Relaxed structures: HfMo2O8

Sheets with different numbers of (0001) layers were taken from layered HfMo2O8, stacked as in the bulk. Indices refer to the conventional cell of the ordered crystal (P-3m1). Each sheet stands free in vacuum, and its atoms and in-plane lattice relaxed.

HfMo2O8 (P-3m1), relaxed in r2SCAN+rVV10 (VASP):
{"group": "P-3m1", "cell": {"a": 5.884, "c": 5.517}, "sites": [["Hf", "1a", 0, 0, 0], ["Mo", "2d", "1/3", "2/3", 0.3097], ["O", "2d", "1/3", "2/3", 0.6188], ["O", "6i", 0.1664, 0.3329, 0.2092]]}

A sheet of HfMo2O8 (P-3m1), 1 layer, relaxed in r2SCAN+rVV10 (VASP):
11
Lattice="5.8514 0 0 -2.9257 5.0675 0 0 0 19.9402" pbc="T T F"
O 2.926 1.689 6.512
Mo 2.926 1.689 8.195
O 1.457 0.841 8.793
O 4.395 0.841 8.793
O 2.926 3.385 8.793
Hf 0 0 9.97
O 0 1.682 11.147
O -1.469 4.226 11.147
O 1.469 4.226 11.147
Mo 0 3.378 11.745
O 0 3.378 13.428

A sheet of HfMo2O8 (P-3m1), 1 layer, relaxed in rev-vdW-DF2 (VASP):
11
Lattice="5.8812 0 0 -2.9406 5.0933 0 0 0 19.9402" pbc="T T F"
O 2.941 1.698 6.493
Mo 2.941 1.698 8.186
O 1.466 0.846 8.787
O 4.416 0.846 8.787
O 2.941 3.401 8.787
Hf 0 0 9.97
O 0 1.692 11.153
O -1.475 4.247 11.153
O 1.475 4.247 11.153
Mo 0 3.396 11.754
O 0 3.396 13.447

A sheet of HfMo2O8 (P-3m1), 1 layer, relaxed in LDA (SIESTA):
11
Lattice="5.8305 0 0 -2.9152 5.0493 0 0 0 19.9402" pbc="T T F"
O 2.915 1.683 6.53
Mo 2.915 1.683 8.221
O 1.445 0.834 8.805
O 4.386 0.834 8.805
O 2.915 3.381 8.805
Hf 0 0 9.97
O 0 1.668 11.135
O -1.471 4.215 11.135
O 1.471 4.215 11.135
Mo 0 3.366 11.72
O 0 3.366 13.41

A sheet of HfMo2O8 (P-3m1), 2 layers, relaxed in r2SCAN+rVV10 (VASP):
22
Lattice="5.8459 0 0 -2.923 5.0627 0 0 0 25.8434" pbc="T T F"
O 2.923 1.688 6.539
Mo 2.923 1.688 8.221
O 1.452 0.838 8.809
O 4.394 0.838 8.809
O 2.923 3.386 8.809
Hf 0 0 9.983
O 0 1.688 11.158
O -1.461 4.219 11.158
O 1.461 4.219 11.158
Mo 0 3.375 11.751
O 2.923 1.688 12.385
O 0 3.375 13.458
Mo 2.923 1.688 14.092
O 1.462 0.844 14.686
O 4.384 0.844 14.686
O 2.923 3.375 14.686
Hf 0 0 15.86
O 0 1.676 17.035
O -1.471 4.225 17.035
O 1.471 4.225 17.035
Mo 0 3.375 17.622
O 0 3.375 19.305

A sheet of HfMo2O8 (P-3m1), 2 layers, relaxed in rev-vdW-DF2 (VASP):
22
Lattice="5.8717 0 0 -2.9358 5.085 0 0 0 25.8434" pbc="T T F"
O 2.936 1.695 6.406
Mo 2.936 1.695 8.099
O 1.459 0.843 8.694
O 4.412 0.843 8.694
O 2.936 3.4 8.694
Hf 0 0 9.877
O 0 1.696 11.059
O -1.467 4.237 11.059
O 1.467 4.237 11.059
Mo 0 3.39 11.662
O 2.936 1.695 12.467
O 0 3.39 13.376
Mo 2.936 1.695 14.182
O 1.469 0.848 14.784
O 4.402 0.848 14.784
O 2.936 3.389 14.784
Hf 0 0 15.966
O 0 1.685 17.15
O -1.477 4.242 17.15
O 1.477 4.242 17.15
Mo 0 3.39 17.744
O 0 3.39 19.437

A sheet of HfMo2O8 (P-3m1), 2 layers, relaxed in LDA (SIESTA):
22
Lattice="5.8705 0 0 -2.9353 5.084 0 0 0 25.8434" pbc="T T F"
O 2.935 1.695 6.982
Mo 2.935 1.695 8.671
O 1.451 0.838 9.213
O 4.419 0.838 9.213
O 2.935 3.408 9.213
Hf 0 0 10.351
O 0 1.69 11.508
O -1.472 4.239 11.508
O 1.472 4.239 11.508
O 2.935 1.695 12.067
Mo 0 3.389 12.064
Mo 2.935 1.695 13.78
O 0 3.389 13.777
O 1.464 0.845 14.335
O 4.407 0.845 14.335
O 2.935 3.394 14.335
Hf 0 0 15.492
O 0 1.676 16.63
O -1.484 4.246 16.63
O 1.484 4.246 16.63
Mo 0 3.389 17.172
O 0 3.389 18.861
